Relaxed structures: In2AlP2As

Biaxial strain was applied to In2AlP2As in the (001) plane. Positive strain is tensile. Indices refer to the conventional cell of the ordered crystal (I-4m2). The atoms and the rest of the lattice relaxed, so that the only stress is the imposed one.

In2AlP2As (I-4m2), relaxed in r2SCAN (VASP):
{"group": "I-4m2", "cell": {"a": 4.113, "c": 17.479}, "sites": [["Al", "2b", 0, 0, 0.5], ["As", "2d", 0, 0.5, 0.75], ["In", "4e", 0, 0, 0.1586], ["P", "4f", 0, 0.5, 0.0718]]}

In2AlP2As (I-4m2), relaxed in LDA (SIESTA):
{"group": "I-4m2", "cell": {"a": 4.092, "c": 17.31}, "sites": [["Al", "2b", 0, 0, 0.5], ["As", "2d", 0, 0.5, 0.75], ["In", "4e", 0, 0, 0.1586], ["P", "4f", 0, 0.5, 0.0721]]}

In2AlP2As (I-4m2), -1.6% biaxial strain in the (001) plane, relaxed in r2SCAN (VASP):
{"group": "I-4m2", "cell": {"a": 4.047, "c": 17.775}, "sites": [["Al", "2b", 0, 0, 0.5], ["As", "2d", 0, 0.5, 0.75], ["In", "4e", 0, 0, 0.1588], ["P", "4f", 0, 0.5, 0.0721]]}

In2AlP2As (I-4m2), -1.6% biaxial strain in the (001) plane, relaxed in PBEsol (VASP):
{"group": "I-4m2", "cell": {"a": 4.041, "c": 17.698}, "sites": [["Al", "2b", 0, 0, 0.5], ["As", "2d", 0, 0.5, 0.75], ["In", "4e", 0, 0, 0.1587], ["P", "4f", 0, 0.5, 0.0723]]}

In2AlP2As (I-4m2), -1.6% biaxial strain in the (001) plane, relaxed in LDA (SIESTA):
{"group": "I-4m2", "cell": {"a": 4.027, "c": 17.616}, "sites": [["Al", "2b", 0, 0, 0.5], ["As", "2d", 0, 0.5, 0.75], ["In", "4e", 0, 0, 0.1588], ["P", "4f", 0, 0.5, 0.0724]]}

In2AlP2As (I-4m2), -0.8% biaxial strain in the (001) plane, relaxed in r2SCAN (VASP):
{"group": "I-4m2", "cell": {"a": 4.08, "c": 17.628}, "sites": [["Al", "2b", 0, 0, 0.5], ["As", "2d", 0, 0.5, 0.75], ["In", "4e", 0, 0, 0.1587], ["P", "4f", 0, 0.5, 0.0719]]}

In2AlP2As (I-4m2), -0.8% biaxial strain in the (001) plane, relaxed in PBEsol (VASP):
{"group": "I-4m2", "cell": {"a": 4.074, "c": 17.545}, "sites": [["Al", "2b", 0, 0, 0.5], ["As", "2d", 0, 0.5, 0.75], ["In", "4e", 0, 0, 0.1586], ["P", "4f", 0, 0.5, 0.0722]]}

In2AlP2As (I-4m2), -0.8% biaxial strain in the (001) plane, relaxed in LDA (SIESTA):
{"group": "I-4m2", "cell": {"a": 4.059, "c": 17.464}, "sites": [["Al", "2b", 0, 0, 0.5], ["As", "2d", 0, 0.5, 0.75], ["In", "4e", 0, 0, 0.1587], ["P", "4f", 0, 0.5, 0.0722]]}

In2AlP2As (I-4m2), +0.8% biaxial strain in the (001) plane, relaxed in r2SCAN (VASP):
{"group": "I-4m2", "cell": {"a": 4.146, "c": 17.327}, "sites": [["Al", "2b", 0, 0, 0.5], ["As", "2d", 0, 0.5, 0.75], ["In", "4e", 0, 0, 0.1585], ["P", "4f", 0, 0.5, 0.0717]]}

In2AlP2As (I-4m2), +0.8% biaxial strain in the (001) plane, relaxed in PBEsol (VASP):
{"group": "I-4m2", "cell": {"a": 4.14, "c": 17.23}, "sites": [["Al", "2b", 0, 0, 0.5], ["As", "2d", 0, 0.5, 0.75], ["In", "4e", 0, 0, 0.1584], ["P", "4f", 0, 0.5, 0.0718]]}

In2AlP2As (I-4m2), +0.8% biaxial strain in the (001) plane, relaxed in LDA (SIESTA):
{"group": "I-4m2", "cell": {"a": 4.125, "c": 17.151}, "sites": [["Al", "2b", 0, 0, 0.5], ["As", "2d", 0, 0.5, 0.75], ["In", "4e", 0, 0, 0.1585], ["P", "4f", 0, 0.5, 0.0719]]}

In2AlP2As (I-4m2), +1.6% biaxial strain in the (001) plane, relaxed in r2SCAN (VASP):
{"group": "I-4m2", "cell": {"a": 4.179, "c": 17.173}, "sites": [["Al", "2b", 0, 0, 0.5], ["As", "2d", 0, 0.5, 0.75], ["In", "4e", 0, 0, 0.1584], ["P", "4f", 0, 0.5, 0.0715]]}

In2AlP2As (I-4m2), +1.6% biaxial strain in the (001) plane, relaxed in PBEsol (VASP):
{"group": "I-4m2", "cell": {"a": 4.173, "c": 17.067}, "sites": [["Al", "2b", 0, 0, 0.5], ["As", "2d", 0, 0.5, 0.75], ["In", "4e", 0, 0, 0.1582], ["P", "4f", 0, 0.5, 0.0716]]}

In2AlP2As (I-4m2), +1.6% biaxial strain in the (001) plane, relaxed in LDA (SIESTA):
{"group": "I-4m2", "cell": {"a": 4.158, "c": 16.991}, "sites": [["Al", "2b", 0, 0, 0.5], ["As", "2d", 0, 0.5, 0.75], ["In", "4e", 0, 0, 0.1583], ["P", "4f", 0, 0.5, 0.0717]]}

In2AlP2As (I-4m2), +1.6% biaxial strain in the (001) plane, other dimensions held, relaxed in r2SCAN (VASP):
{"group": "I-4m2", "cell": {"a": 4.179, "c": 17.479}, "sites": [["Al", "2b", 0, 0, 0.5], ["As", "2d", 0, 0.5, 0.75], ["In", "4e", 0, 0, 0.1586], ["P", "4f", 0, 0.5, 0.0718]]}

In2AlP2As (I-4m2), +1.6% biaxial strain in the (001) plane, other dimensions held, relaxed in PBEsol (VASP):
{"group": "I-4m2", "cell": {"a": 4.173, "c": 17.389}, "sites": [["Al", "2b", 0, 0, 0.5], ["As", "2d", 0, 0.5, 0.75], ["In", "4e", 0, 0, 0.1585], ["P", "4f", 0, 0.5, 0.072]]}

In2AlP2As (I-4m2), +1.6% biaxial strain in the (001) plane, other dimensions held, relaxed in LDA (SIESTA):
{"group": "I-4m2", "cell": {"a": 4.158, "c": 17.31}, "sites": [["Al", "2b", 0, 0, 0.5], ["As", "2d", 0, 0.5, 0.75], ["In", "4e", 0, 0, 0.1586], ["P", "4f", 0, 0.5, 0.0721]]}
